Crystal record: Zn2Cd2S2SeTe (Ama2)

Zn2Cd2S2SeTe was derived from Zn4S2SeTe (I-4; itself made from ZnS by substitution) by making a 1 + 1 superlattice of Zn and Cd (001) planes, then rearranging the S and Te atoms into a pattern of space group Ama2.

How was it computed?
r2SCAN: meta-GGA DFT (VASP), gave the structure
HSE06: hybrid DFT (VASP), at the r2SCAN geometry

Computing times, on virtual CPUs of a shared AMD EPYC server
Method | k-points | One run
r2SCAN (VASP) | 4×4×3 | 4.5 min on 6 CPUs
LAK (VASP) | 4×4×3 | 18 min on 4 CPUs
PBE0 (VASP) | 2×2×2 | 3.1 min on 16 CPUs
HSE06 (VASP) | 2×2×2 | 3.3 min on 16 CPUs
One run is the wall time to compute the 16-atom cell from scratch, at fixed geometry with those k-points, plus any analysis of its bands, orbitals and charges, which differs between methods.

Spin-orbit coupling is left out of the properties listed below, though the crystal holds Te. The formation energy's elemental references include the S8 molecule. Optical values are for the mean permittivity over polarisations, from direct transitions, broadened by 0.1 eV or more, and lack excitons, local fields and phonons. They have a k-mesh of their own (6×6×4), which can leave them a few per cent off. For HSE06 they come from the transitions of r2SCAN, all moved by the difference between the direct gaps, which can jump by a few tenths of an eV where that gap changes its k-point or its bands. The onset of absorption is not the band gap. In tests on known crystals, it was typically 23% too low in PBEsol and 8% too low in r2SCAN, but 9% too high with the hybrid HSE06.

Where are the atoms?
data_Zn2Cd2S2SeTe
_symmetry_space_group_name_H-M 'Ama2'
_symmetry_Int_Tables_number 40
_cell_length_a 8.247
_cell_length_b 8.304
_cell_length_c 11.863
_cell_angle_alpha 90
_cell_angle_beta 90
_cell_angle_gamma 90
loop_
_atom_site_label
_atom_site_fract_x
_atom_site_fract_y
_atom_site_fract_z
S1 0 0 0.5148
Te1 0 0 0.0121
S2 0.75 0.2459 0.2378
Cd1 0.25 0.0074 0.8598
Cd2 0.75 0.007 0.3809
Zn1 0.0086 0.2337 0.6292
Se1 0.25 0.2454 0.239

What is known of its stability?
At 0 K, the machine-learned potential PET-OMat-S finds no imaginary vibration at the zone centre. In r2SCAN another ordering, of space group C2, lies 18 meV/atom lower.

What does the calculation predict?
Property | Method and value
Band gap (eV) | r2SCAN gives 0.65, HSE06 gives 1.13
Formation energy (eV/atom) | r2SCAN gives −0.730
Volume per atom (Å³) | r2SCAN gives 25.39
Onset of strong absorption (10 per μm), in eV | r2SCAN gives 2.96, HSE06 gives 3.29

In r2SCAN the gap is direct in this ordered cell; the valence edge is mainly Te p; the conduction edge is mainly Cd s, Zn s and S s. PBE0 typically makes a semiconductor's gap 0.5 eV too wide. The hybrid PBE0 in the program VASP disagrees on the band gap, giving 1.79 eV. PBEsol in the program VASP disagrees on the band gap, giving 0.16 eV.